Relaxed structures: LaPt2PdSi2

In LaPt2PdSi2, every Pd atom was replaced by Cu, Zn or Ag. Each began in the structure of LaPt2PdSi2, and the atoms and the lattice relaxed within its symmetry.

LaPt2CuSi2 (P-3m1), relaxed in PBEsol:
{"group": "P-3m1", "cell": {"a": 4.17, "c": 6.921}, "sites": [["Cu", "1b", 0, 0, 0.5], ["La", "1a", 0, 0, 0], ["Pt", "2d", "1/3", "2/3", 0.331], ["Si", "2d", "1/3", "2/3", 0.7001]]}

LaPt2CuSi2 (P-3m1), relaxed in r2SCAN+SOC:
{"group": "P-3m1", "cell": {"a": 4.18, "c": 7.04}, "sites": [["Cu", "1b", 0, 0, 0.5], ["La", "1a", 0, 0, 0], ["Pt", "2d", "1/3", "2/3", 0.3297], ["Si", "2d", "1/3", "2/3", 0.6947]]}

LaPt2ZnSi2 (P-3m1), relaxed in PBEsol:
{"group": "P-3m1", "cell": {"a": 4.193, "c": 6.982}, "sites": [["La", "1a", 0, 0, 0], ["Pt", "2d", "1/3", "2/3", 0.3362], ["Si", "2d", "1/3", "2/3", 0.7135], ["Zn", "1b", 0, 0, 0.5]]}

LaPt2ZnSi2 (P-3m1), relaxed in r2SCAN+SOC:
{"group": "P-3m1", "cell": {"a": 4.206, "c": 7.094}, "sites": [["La", "1a", 0, 0, 0], ["Pt", "2d", "1/3", "2/3", 0.3336], ["Si", "2d", "1/3", "2/3", 0.7074], ["Zn", "1b", 0, 0, 0.5]]}

LaPt2AgSi2 (P-3m1), relaxed in PBEsol:
{"group": "P-3m1", "cell": {"a": 4.246, "c": 7.001}, "sites": [["Ag", "1b", 0, 0, 0.5], ["La", "1a", 0, 0, 0], ["Pt", "2d", "1/3", "2/3", 0.3152], ["Si", "2d", "1/3", "2/3", 0.6999]]}

LaPt2AgSi2 (P-3m1), relaxed in r2SCAN+SOC:
{"group": "P-3m1", "cell": {"a": 4.255, "c": 7.142}, "sites": [["Ag", "1b", 0, 0, 0.5], ["La", "1a", 0, 0, 0], ["Pt", "2d", "1/3", "2/3", 0.3145], ["Si", "2d", "1/3", "2/3", 0.697]]}

LaPt2CuSi2 (P-3m1), held on the lattice of LaPt2PdSi2, relaxed in r2SCAN:
{"group": "P-3m1", "cell": {"a": 4.214, "c": 7.055}, "sites": [["Cu", "1b", 0, 0, 0.5], ["La", "1a", 0, 0, 0], ["Pt", "2d", "1/3", "2/3", 0.3306], ["Si", "2d", "1/3", "2/3", 0.6937]]}

LaPt2CuSi2 (P-3m1), held on the lattice of LaPt2PdSi2, relaxed in PBEsol:
{"group": "P-3m1", "cell": {"a": 4.203, "c": 6.929}, "sites": [["Cu", "1b", 0, 0, 0.5], ["La", "1a", 0, 0, 0], ["Pt", "2d", "1/3", "2/3", 0.3308], ["Si", "2d", "1/3", "2/3", 0.6981]]}

LaPt2CuSi2 (P-3m1), held on the lattice of LaPt2PdSi2, relaxed in r2SCAN+SOC:
{"group": "P-3m1", "cell": {"a": 4.209, "c": 7.056}, "sites": [["Cu", "1b", 0, 0, 0.5], ["La", "1a", 0, 0, 0], ["Pt", "2d", "1/3", "2/3", 0.3297], ["Si", "2d", "1/3", "2/3", 0.693]]}
